Computed properties of CrFePt2 (I-4m2)

CrFePt2 was derived from MnFeNi2 (I-4m2; itself made from Ni3Fe by substitution) by replacing Ni by Pt, then replacing Mn by Cr.

Method
r2SCAN: meta-GGA DFT (our DFT code), gave the structure
HSE06: hybrid DFT (our DFT code), relaxed for itself
PBEsol: plane-wave DFT (our DFT code), relaxed for itself

Computing times, on virtual CPUs of a shared AMD EPYC server
Method | k-points | One run
r2SCAN (our DFT code) | 13×13×13 | 2 min on 1 CPU
PBEsol (our DFT code) | 13×13×13 | 67 s on 1 CPU
r2SCAN (our DFT code, second run) | 13×13×13 | 91 s on 1 CPU
TM (VASP) | 13×13×13 | not given
HSE06 (our DFT code) | 11×11×11 | 48 s on 16 CPUs
PBEsol+DMFT (w2dynamics) | 16×16×16 | not given
One run is the wall time to compute the 4-atom cell from scratch, at fixed geometry with those k-points, plus any analysis of its bands, orbitals and charges, which differs between methods. DMFT's k-points and times are for primitive cells, which can have fewer atoms, and one run covers its bands and all the iterations of its loop.

r2SCAN tends to overstate a metal's moments. HSE06 tends to make a metal's bands too wide and its moments too large, so a GGA is often nearer to measurement. The density of states is a broadened average over interpolated bands, and can be 20% or more from the value at the Fermi level itself. Bulk CrFePt2 was computed with one antiparallel order, which can lower its symmetry. At its relaxed geometry under PBEsol, the parallel order ends within 15 meV per magnetic atom, so the true order is left open. That test may not hold for r2SCAN, which finds much larger moments.

Properties
Property | Method and value
Formation energy (eV/atom) | r2SCAN gives −0.328, HSE06 gives −0.442, PBEsol gives −0.197
Spin moment per atom (μB) | r2SCAN gives 0.05, HSE06 gives 0.02, PBEsol gives 0.12
Volume per atom (Å³) | r2SCAN gives 14.24, HSE06 gives 14.58, PBEsol gives 13.49
Bulk modulus (GPa) | PBEsol gives 219
Density of states at E_F (states/eV per atom) | r2SCAN gives 0.69, HSE06 gives 0.38, PBEsol gives 0.89
Shear modulus (GPa) | PBEsol gives 112

It has no band gap in r2SCAN, and the states at the Fermi level are mainly Pt d, Cr d and Fe d. It has none in HSE06 either. Dynamical mean-field theory (PBEsol+DMFT in w2dynamics; U = 4.5 eV and J = 0.7 eV on Cr d; U = 6.6 eV and J = 0.82 eV on Fe d) describes the paramagnet at 600 K. Such results depend on U and J. The paramagnet is a bad metal, in which d electrons of Cr and Fe scatter too strongly to form quasiparticles, so it has no mass enhancement. It has unscreened d moments of up to 3.5 μB.

Stability
At 0 K, r2SCAN finds no imaginary vibration at the zone centre.

Structure
data_CrFePt2
_symmetry_space_group_name_H-M 'I-4m2'
_symmetry_Int_Tables_number 119
_cell_length_a 3.8
_cell_length_b 3.8
_cell_length_c 7.89
_cell_angle_alpha 90
_cell_angle_beta 90
_cell_angle_gamma 90
loop_
_atom_site_label
_atom_site_fract_x
_atom_site_fract_y
_atom_site_fract_z
Cr1 0.5 0 0.25
Fe1 0 0 0
Pt1 0 0 0.5
Pt2 0 0.5 0.25